Relaxed structures: MnNbO4

In MnNbO4, one Mn atom in 4 was replaced by Ti or Hf. All runs used one cell of 24 atoms, in which the atoms and the lattice relaxed.

Ti substituting for Mn in MnNbO4 (Cmmm), 1 in 4, spin-polarized, not the ground state, relaxed in PBE (VASP):
{"group": "Immm", "cell": {"a": 6.575, "b": 6.896, "c": 12.132}, "sites": [["Mn", "2c", 0, 0, 0.5], ["Mn", "4i", 0, 0, 0.2524], ["Nb", "4j", 0, 0.5, 0.1267], ["Nb", "4j", 0, 0.5, 0.3757], ["O", "4g", 0, 0.3018, 0], ["O", "4h", 0, 0.312, 0.5], ["O", "8l", 0, 0.3123, 0.2499], ["O", "8m", 0.195, 0, 0.1216], ["O", "8m", 0.1971, 0, 0.3796], ["Ti", "2a", 0, 0, 0]]}

Hf substituting for Mn in MnNbO4 (Cmmm), 1 in 4, spin-polarized, not the ground state, relaxed in PBE (VASP):
{"group": "Immm", "cell": {"a": 6.616, "b": 6.979, "c": 12.227}, "sites": [["Hf", "2a", 0, 0, 0], ["Mn", "2c", 0, 0, 0.5], ["Mn", "4i", 0, 0, 0.2566], ["Nb", "4j", 0, 0.5, 0.1281], ["Nb", "4j", 0, 0.5, 0.375], ["O", "4g", 0, 0.3056, 0], ["O", "4h", 0, 0.3159, 0.5], ["O", "8l", 0, 0.3144, 0.2486], ["O", "8m", 0.1975, 0, 0.381], ["O", "8m", 0.1998, 0, 0.1299]]}
